Relaxed structures: Ga4P3N

One point defect at a time was put into Ga4P3N: Ga-on-P antisite (site 1 of 2); N vacancy. The perfect cell has 32 atoms. Its lattice was held, and the atoms relaxed.

Ga4P3N (Amm2), relaxed in LDA (Quantum ESPRESSO):
{"group": "Amm2", "cell": {"a": 3.647, "b": 7.325, "c": 10.315}, "sites": [["Ga", "2b", 0.5, 0, 0.0005], ["Ga", "2b", 0.5, 0, 0.4795], ["Ga", "4d", 0, 0.2239, 0.2615], ["N", "2a", 0, 0, 0.3735], ["P", "2a", 0, 0, 0.872], ["P", "4e", 0.5, 0.2491, 0.6257]]}

A neutral Ga-on-P antisite (site 1 of 2) in Ga4P3N (Amm2), 32-atom cell, relaxed in LDA (Quantum ESPRESSO):
{"group": "Imm2", "cell": {"a": 7.325, "b": 14.589, "c": 10.315}, "sites": [["Ga", "2a", 0, 0, 0.8719], ["Ga", "4c", 0.2175, 0.5, 0.269], ["Ga", "4c", 0.2218, 0, 0.2606], ["Ga", "4d", 0, 0.1249, 0.4773], ["Ga", "4d", 0, 0.1328, 0.0013], ["Ga", "4d", 0, 0.375, 0.478], ["Ga", "4d", 0, 0.3774, 0.0029], ["Ga", "8e", 0.222, 0.2508, 0.2605], ["N", "2a", 0, 0, 0.3726], ["N", "2b", 0, 0.5, 0.3773], ["N", "4d", 0, 0.2502, 0.3726], ["P", "2b", 0, 0.5, 0.8698], ["P", "4d", 0, 0.2537, 0.8695], ["P", "8e", 0.247, 0.1235, 0.6265], ["P", "8e", 0.2484, 0.3749, 0.6246]]}

A neutral N vacancy in Ga4P3N (Amm2), 32-atom cell, spin-polarized, relaxed in LDA (Quantum ESPRESSO):
{"group": "Imm2", "cell": {"a": 7.325, "b": 14.589, "c": 10.315}, "sites": [["Ga", "4c", 0.2211, 0.5, 0.2618], ["Ga", "4c", 0.2284, 0, 0.2597], ["Ga", "4d", 0, 0.1193, 0.4761], ["Ga", "4d", 0, 0.1255, 0.9986], ["Ga", "4d", 0, 0.3501, 0.4865], ["Ga", "4d", 0, 0.375, 0.0031], ["Ga", "8e", 0.2248, 0.2495, 0.2615], ["N", "2a", 0, 0, 0.369], ["N", "4d", 0, 0.2414, 0.3728], ["P", "2a", 0, 0, 0.8716], ["P", "2b", 0, 0.5, 0.8741], ["P", "4d", 0, 0.2512, 0.8723], ["P", "8e", 0.2468, 0.1246, 0.6266], ["P", "8e", 0.2491, 0.374, 0.6244]]}
